Crystal record: Hf4AsSnN2 (P-6m2)

This crystal was built from Hf4AuSnN2 (P-6m2) by replacing Au by As.

Structure relaxed by r2SCAN in our DFT code. Relaxed separately: PBEsol (our DFT code) and the machine-learned potential PET-OMat-S.

Computing times, on virtual CPUs of a shared AMD EPYC server
Method | k-points | One run
r2SCAN (our DFT code) | 14×14×3 | 87 s on 1 CPU
PBEsol (our DFT code) | 14×14×3 | 51 s on 1 CPU
r2SCAN+rVV10 (our DFT code) | 14×14×3 | 48 s on 1 CPU
OFR2 (VASP) | 14×14×3 | not given
HSE06 (our DFT code) | 11×11×3 | 47 s on 8 CPUs
HISS (our DFT code) | 11×11×3 | 44 s on 8 CPUs
PET-OMat-S | n/a | under 1 s on 1 CPU
One run is the wall time to compute the 8-atom cell from scratch, at fixed geometry with those k-points, plus any analysis of its bands, orbitals and charges, which differs between methods.

The resistivity is only the part that phonons cause in a perfect, ordered crystal, by the Boltzmann equation with harmonic phonons and no thermal expansion. In tests, half of 74 compounds measured 1.1 to 2 times r2SCAN's value, or 1.2 to 2.1 times PBEsol's, in part from their defects. A quarter measured more, carbides often several times as much, and a few about a third less than was computed. Spin-orbit coupling is left out, and can matter with Hf: in tests with Ta, W, Re, Ir and Pt, leaving it out put the resistivity 4 to 36% low. The mean over directions is the inverse of the mean conductivity, and is near a polycrystal's value.

Property | Method and value
Formation energy (eV/atom) | r2SCAN gives −1.242, PBEsol gives −1.267, PET-OMat-S gives −1.185
Volume per atom (Å³) | r2SCAN gives 15.98, PBEsol gives 15.65, PET-OMat-S gives 16.16
Resistivity from phonons at 300 K (mean over directions), in μΩ cm | r2SCAN gives 21.8, PBEsol gives 17.1
Bulk modulus (GPa) | PBEsol gives 175, PET-OMat-S gives 161

It has no band gap in r2SCAN, and the states at the Fermi level are mainly Hf d. It has none in HSE06 or HISS either.

At 0 K, r2SCAN finds no imaginary vibration in a supercell of 400 atoms.

The crystal is hexagonal (P-6m2). Its primitive cell in POSCAR format:
Hf4AsSnN2
1.0
3.3463 0 0
-1.6732 2.898 0
0 0 13.1863
N Sn Hf As
2 1 4 1
Direct
0.6667 0.3333 0.2329
0.6667 0.3333 0.7671
0.3333 0.6667 0.5
0 0 0.3238
0 0 0.6762
0.3333 0.6667 0.1416
0.3333 0.6667 0.8584
0 0 0